Relaxed structures: AuCu

Films of AuCu were cut with (001), (100), (110) or (101) faces. Each has the bulk's composition, and bare surfaces. Indices refer to the conventional cell of the ordered crystal (I41/amd). On the cubic axes of the simpler crystal in which Cu and Au aren't told apart, (001) is of the type {100}, (100) is of the type {100}, (110) is of the type {110} and (101) is of the type {210}. The in-plane lattice was held at the bulk's, and all atoms relaxed.

AuCu (I41/amd), relaxed in r2SCAN:
{"group": "I4_1/amd", "origin": 2, "cell": {"a": 3.799, "c": 8.116}, "sites": [["Au", "4a", 0, 0.25, 0.875], ["Cu", "4b", 0, 0.25, 0.375]]}

AuCu (I41/amd), relaxed in PBEsol:
{"group": "I4_1/amd", "origin": 2, "cell": {"a": 3.777, "c": 8.034}, "sites": [["Au", "4a", 0, 0.25, 0.875], ["Cu", "4b", 0, 0.25, 0.375]]}

AuCu (I41/amd), relaxed in r2SCAN+D3(BJ)-ATM:
{"group": "I4_1/amd", "origin": 2, "cell": {"a": 3.789, "c": 8.095}, "sites": [["Au", "4a", 0, 0.25, 0.875], ["Cu", "4b", 0, 0.25, 0.375]]}

The (001) surface of AuCu (I41/amd), 12.0 Å film, relaxed in r2SCAN:
12
Lattice="3.7996 0 0 0 3.7996 0 0 0 23.0347" pbc="T T F"
Au 1.9 1.9 6.417
Cu 0 0 6.621
Au 1.9 0 8.473
Cu 0 1.9 8.49
Au 0 0 10.492
Cu 1.9 1.9 10.533
Cu 1.9 0 12.501
Au 0 1.9 12.543
Cu 0 0 14.545
Au 1.9 1.9 14.562
Cu 0 1.9 16.413
Au 1.9 0 16.618

The (001) surface of AuCu (I41/amd), 12.0 Å film, relaxed in PBEsol:
12
Lattice="3.7767 0 0 0 3.7767 0 0 0 23.0347" pbc="T T F"
Au 1.888 1.888 6.474
Cu 0 0 6.663
Au 1.888 0 8.503
Cu 0 1.888 8.521
Au 0 0 10.502
Cu 1.888 1.888 10.539
Cu 1.888 0 12.496
Au 0 1.888 12.532
Cu 0 0 14.513
Au 1.888 1.888 14.532
Cu 0 1.888 16.372
Au 1.888 0 16.56

The (001) surface of AuCu (I41/amd), 12.0 Å film, relaxed in r2SCAN+D3(BJ)-ATM:
12
Lattice="3.789 0 0 0 3.789 0 0 0 23.0347" pbc="T T F"
Au 1.895 1.895 6.425
Cu 0 0 6.632
Au 1.895 0 8.48
Cu 0 1.895 8.501
Au 0 0 10.495
Cu 1.895 1.895 10.534
Cu 1.895 0 12.501
Au 0 1.895 12.54
Cu 0 0 14.534
Au 1.895 1.895 14.555
Cu 0 1.895 16.403
Au 1.895 0 16.61

The (100) surface of AuCu (I41/amd), 11.3 Å film, relaxed in r2SCAN:
24
Lattice="3.7996 0 0 0 8.1137 0 0 0 22.4437" pbc="T T F"
Au 1.9 4.04 6.456
Au 0 6.102 6.456
Cu 0 2.115 6.646
Cu 1.9 8.027 6.646
Au 0 0.002 8.396
Au 1.9 2.026 8.396
Cu 0 4.072 8.353
Cu 1.9 6.07 8.353
Cu 0 2.034 10.291
Au 1.9 4.059 10.265
Au 0 6.083 10.265
Cu 1.9 8.108 10.291
Au 0 0.002 12.178
Au 1.9 2.026 12.178
Cu 0 4.051 12.153
Cu 1.9 6.091 12.153
Au 1.9 4.059 14.048
Au 0 6.083 14.048
Cu 1.9 0.015 14.091
Cu 0 2.013 14.091
Cu 0 3.97 15.798
Cu 1.9 6.172 15.798
Au 1.9 2.045 15.988
Au 0 8.097 15.988

The (100) surface of AuCu (I41/amd), 11.3 Å film, relaxed in PBEsol:
24
Lattice="3.7767 0 0 0 8.0337 0 0 0 22.4437" pbc="T T F"
Au 1.888 4.002 6.492
Au 0 6.04 6.492
Cu 0 2.074 6.661
Cu 1.888 7.968 6.661
Au 0 0 8.413
Au 1.888 2.009 8.413
Cu 0 4.031 8.373
Cu 1.888 6.011 8.373
Cu 0 2.013 10.295
Au 1.888 4.019 10.274
Au 0 6.023 10.274
Cu 1.888 8.029 10.295
Cu 0 4.013 12.149
Cu 1.888 6.029 12.149
Au 0 0.002 12.17
Au 1.888 2.006 12.17
Au 1.888 4.017 14.03
Au 0 6.026 14.03
Cu 1.888 0.014 14.071
Cu 0 1.995 14.071
Cu 0 3.951 15.782
Cu 1.888 6.091 15.782
Au 1.888 2.024 15.952
Au 0 8.019 15.952

The (100) surface of AuCu (I41/amd), 11.3 Å film, relaxed in r2SCAN+D3(BJ)-ATM:
24
Lattice="3.789 0 0 0 8.0945 0 0 0 22.4437" pbc="T T F"
Au 1.895 4.028 6.465
Au 0 6.09 6.465
Cu 0 2.103 6.652
Cu 1.895 8.015 6.652
Au 0 0.001 8.404
Au 1.895 2.023 8.404
Cu 0 4.063 8.36
Cu 1.895 6.055 8.36
Cu 0 2.029 10.293
Au 1.895 4.05 10.268
Au 0 6.068 10.268
Cu 1.895 8.089 10.293
Au 0 0.002 12.175
Au 1.895 2.021 12.175
Cu 0 4.042 12.151
Cu 1.895 6.076 12.151
Au 1.895 4.048 14.04
Au 0 6.07 14.04
Cu 1.895 0.016 14.084
Cu 0 2.008 14.084
Cu 0 3.968 15.792
Cu 1.895 6.15 15.792
Au 1.895 2.043 15.979
Au 0 8.075 15.979

The (110) surface of AuCu (I41/amd), 12.0 Å film, relaxed in r2SCAN:
18
Lattice="4.8658 -0.0108 0 -1.8889 4.4842 0 0 0 23.6843" pbc="T T F"
Au -0.944 2.242 6.529
Cu 2.433 -0.005 6.647
Cu 0 0 7.743
Au 1.488 2.237 7.732
Au 2.433 -0.005 9.202
Cu -0.944 2.242 9.165
Au 0 0 10.492
Cu 1.488 2.237 10.488
Cu 2.433 -0.005 11.842
Au -0.944 2.242 11.842
Cu 0 0 13.197
Au 1.488 2.237 13.192
Au 2.433 -0.005 14.483
Cu -0.944 2.242 14.519
Cu 1.488 2.237 15.942
Au 0 0 15.952
Cu 2.433 -0.005 17.037
Au -0.944 2.242 17.156

The (110) surface of AuCu (I41/amd), 12.0 Å film, relaxed in PBEsol:
18
Lattice="4.8235 -0.0021 0 -1.8646 4.4486 0 0 0 23.6843" pbc="T T F"
Au -0.932 2.224 6.564
Cu 2.412 -0.001 6.67
Cu 0 0 7.773
Au 1.479 2.223 7.766
Au 2.412 -0.001 9.215
Cu -0.932 2.224 9.183
Au 0 0 10.5
Cu 1.479 2.223 10.499
Cu 2.412 -0.001 11.842
Au -0.932 2.224 11.842
Cu 0 0 13.185
Au 1.479 2.223 13.184
Au 2.412 -0.001 14.47
Cu -0.932 2.224 14.501
Au 0 0 15.918
Cu 1.479 2.223 15.912
Cu 2.412 -0.001 17.015
Au -0.932 2.224 17.12

The (110) surface of AuCu (I41/amd), 12.0 Å film, relaxed in r2SCAN+D3(BJ)-ATM:
18
Lattice="4.8537 -0.0117 0 -1.885 4.4727 0 0 0 23.6843" pbc="T T F"
Au -0.943 2.236 6.537
Cu 2.427 -0.006 6.656
Au 1.484 2.231 7.746
Cu 0 0 7.757
Au 2.427 -0.006 9.208
Cu -0.943 2.236 9.172
Au 0 0 10.496
Cu 1.484 2.231 10.491
Cu 2.427 -0.006 11.842
Au -0.943 2.236 11.842
Cu 0 0 13.193
Au 1.484 2.231 13.188
Au 2.427 -0.006 14.476
Cu -0.943 2.236 14.512
Au 0 0 15.939
Cu 1.484 2.231 15.928
Cu 2.427 -0.006 17.028
Au -0.943 2.236 17.147

The (101) surface of AuCu (I41/amd), 10.3 Å film, relaxed in r2SCAN:
12
Lattice="4.8658 0.0069 0 -1.4885 3.4959 0 0 0 22.3995" pbc="T T F"
Au 2.544 1.083 6.58
Cu 0.069 2.094 7.354
Cu 2.492 3.126 8.16
Au 1.479 0.63 9.067
Au 3.916 1.667 9.909
Cu 1.505 2.706 10.777
Cu 0.547 0.233 11.623
Au 3.001 1.278 12.491
Au 0.573 2.309 13.332
Cu 2.937 3.315 14.239
Cu 1.983 0.844 15.045
Au -0.492 1.855 15.82

The (101) surface of AuCu (I41/amd), 10.3 Å film, relaxed in PBEsol:
12
Lattice="4.8235 0.0014 0 -1.4795 3.4748 0 0 0 22.3995" pbc="T T F"
Au 2.492 1.061 6.609
Cu 0.045 2.072 7.374
Cu 2.454 3.097 8.182
Au 1.46 0.622 9.081
Au 3.878 1.651 9.917
Cu 1.485 2.685 10.779
Cu 0.546 0.232 11.62
Au 2.976 1.267 12.483
Au 0.57 2.295 13.318
Cu 2.92 3.296 14.218
Cu 1.985 0.845 15.025
Au -0.462 1.856 15.79

The (101) surface of AuCu (I41/amd), 10.3 Å film, relaxed in r2SCAN+D3(BJ)-ATM:
12
Lattice="4.8537 0.0075 0 -1.4843 3.4862 0 0 0 22.3995" pbc="T T F"
Au 2.535 1.08 6.585
Cu 0.065 2.087 7.363
Cu 2.485 3.117 8.17
Au 1.477 0.629 9.072
Au 3.909 1.664 9.913
Cu 1.502 2.699 10.777
Cu 0.545 0.232 11.622
Au 2.992 1.274 12.487
Au 0.57 2.302 13.328
Cu 2.932 3.307 14.23
Cu 1.982 0.844 15.037
Au -0.489 1.851 15.815
